Relaxed structures from a DFT study of Ag on C's site in SiC (F-43m)

They can include metastable forms and reference structures, such as a clean host or a free molecule. Learned potentials proposed many of the starting structures, and made any amorphous part.

A periodic cell (AgC35Si36, charge +2, atomic moments summing to 0.4 μB), relaxed in r2SCAN:
72
Lattice="0 -4.3567 8.7134 8.7134 0 4.3567 -4.3567 8.7134 0" pbc="T T T"
C -1.132 3.312 1.062
Ag 1.305 0.875 1.312
Si -2.219 4.387 2.183
Si 0.04 6.491 2.186
Si -0.188 2.372 2.31
Si 2.644 -0.464 2.64
C 1.049 -1.119 3.301
C -1.112 1.1 3.281
C 3.307 1.127 3.298
C 1.095 3.291 3.275
C -1.095 5.43 3.269
C 3.262 5.441 3.258
C 1.107 7.62 3.261
Si 6.51 2.191 4.347
Si 4.347 4.357 4.348
Si 2.162 6.509 4.342
Si -0.008 0.016 4.372
Si 4.402 -0.012 4.391
Si 2.176 2.191 4.366
Si -0.014 4.368 4.378
Si -2.167 6.502 4.4
C 1.084 1.107 5.433
C 3.266 3.274 5.44
C 1.097 5.446 5.439
C 5.428 5.461 5.438
C 3.242 7.619 5.444
C 3.273 -1.085 5.462
C 5.456 1.103 5.454
C -1.099 3.272 5.451
C -3.279 5.439 5.456
Si -0.011 -2.167 6.509
Si 2.184 0.039 6.506
Si 6.524 0.015 6.533
Si -0.009 2.187 6.534
Si 4.354 2.192 6.531
Si -2.191 4.357 6.524
Si 2.182 4.357 6.533
Si 0.028 6.549 6.518
Si 4.343 6.528 6.529
C 1.065 -1.051 7.582
C 5.451 -1.079 7.617
C -1.098 1.095 7.617
C 3.268 1.099 7.612
C -3.278 3.255 7.603
C 1.086 3.269 7.612
C 5.432 3.279 7.624
C -1.078 5.444 7.597
C 3.26 5.452 7.619
Si 2.31 -1.996 8.524
Si 6.535 -2.168 8.704
Si -0.006 0.026 8.703
Si 4.372 0.026 8.69
Si -2.193 2.166 8.704
Si 2.177 2.181 8.699
Si 6.504 2.203 8.734
Si 0.014 4.36 8.697
Si 4.345 4.364 8.71
C 5.434 -3.264 9.784
C 3.283 -1.074 9.795
C 7.614 -1.077 9.794
C 1.103 1.075 9.789
C 5.437 1.094 9.805
C -1.054 3.229 9.76
C 3.257 3.268 9.79
Si 4.376 -2.171 10.878
Si 2.182 0.007 10.879
Si 6.53 0.006 10.89
Si 4.334 2.159 10.861
Si 2.153 4.353 10.855
C 7.584 -3.242 11.942
C 5.439 -1.08 11.973
Si 4.17 4.227 12.886
